Trigonal Re3WS6Se2 from first principles

Re3WS6Se2 was built from Mo2S3Se (P3m1; itself made from MoS2 by substitution) by replacing Mo by W, then replacing 75% of the W by Re in an ordered pattern. Its cell repeats the parent's along one axis only, so it is a superlattice, whose gap and energy can be far from those of a well-mixed alloy.

Method
The geometry is from PBE+D3(BJ) (420 eV cutoff) under symmetry constraints.

Computing times, on virtual CPUs of a shared Intel Xeon (Granite Rapids) server
Method | k-points | One run
PBE+D3(BJ) | 11×11×1 | 62 s on 1 CPU
One run is the wall time to compute the 12-atom cell from scratch, at fixed geometry with those k-points, plus any analysis of its bands, orbitals and charges, which differs between methods.

A machine-learned potential finds that this structure, once disturbed, distorts and gains at least 44 meV per atom. The density of states is a broadened average over interpolated bands, and can be 20% or more from the value at the Fermi level itself. The formation energy's elemental references include the S8 molecule. A review of the runs doubts the density of states, as the average over energy may be far from the value at the Fermi level itself, and can even change the other way.

Structure
The crystal is trigonal, P3m1 (No. 156), with a = 3.192 Å, c = 24.110 Å. Its sites are S 1a (0, 0, 0.1891), 1a (0, 0, 0.6858), 1b (1/3, 2/3, 0.4412), 1b (1/3, 2/3, 0.9431), 1a (0, 0, 0.0627), 1a (0, 0, 0.5595); Se 1b (1/3, 2/3, 0.3053), 1b (1/3, 2/3, 0.8070); Re 1b (1/3, 2/3, 0.1249), 1b (1/3, 2/3, 0.6228), 1a (0, 0, 0.3799); W 1a (0, 0, 0.8788).

Properties
Property | PBE+D3(BJ)
Formation energy (eV/atom) | −0.447
Volume per atom (Å³) | 17.73
Density of states within 0.4 eV of E_F (states/eV per atom) | 0.63

It has no band gap in PBE+D3(BJ), and the states at the Fermi level are mainly Re d.